Monoclinic Zn6SeTe3S2 from first principles

This crystal was built from Ca6SeTe5 (C2/m) by replacing 40% of the Te by S in an ordered pattern, then replacing Ca by Zn.

The geometry is from PBEsol (our DFT code, 420 eV cutoff) under symmetry constraints. Single-point runs followed with r2SCAN (VASP).

Computing times, on virtual CPUs of a shared Intel Xeon server
Method | k-points | One run
PBEsol (our DFT code) | 6×6×5 | 3 min on 2 CPUs
r2SCAN (VASP) | 6×6×5 | not given
HSE06 (our DFT code) | 3×3×3 | 2.7 min on 2 CPUs
One run is the wall time to compute the 12-atom cell from scratch, at fixed geometry with those k-points, plus any analysis of its bands, orbitals and charges, which differs between methods.

The formation energy's elemental references include the S8 molecule. The density of states is a broadened average over interpolated bands, and can be 20% or more from the value at the Fermi level itself.

The crystal is monoclinic (C2). Its primitive cell in POSCAR format:
Zn6SeTe3S2
1.0
3.3022 -5.8179 -0.0364
3.3022 5.8179 -0.0364
-2.2716 0 6.1816
Zn Se Te S
6 1 3 2
Direct
0.2357 0.2894 0.7443
0.7106 0.7643 0.2557
0.9325 0.5525 0.7457
0.1055 0.4228 0.252
0.4475 0.0675 0.2543
0.5772 0.8945 0.748
0.4963 0.5037 0.5
0.0021 0.9979 0
0.6631 0.3369 0
0.1642 0.8358 0.5
0.3336 0.6664 0
0.8318 0.1682 0.5

Method | Formation energy (eV/atom) | Volume per atom (Å³) | Density of states within 0.4 eV of E_F (states/eV per atom)
PBEsol | −0.302 | 19.71 | 0.27
r2SCAN | n/a | n/a | 0.21

It has no band gap in PBEsol. The machine-learned potential PET-MAD-S 1.6 has no result, as it relaxes the crystal to another structure.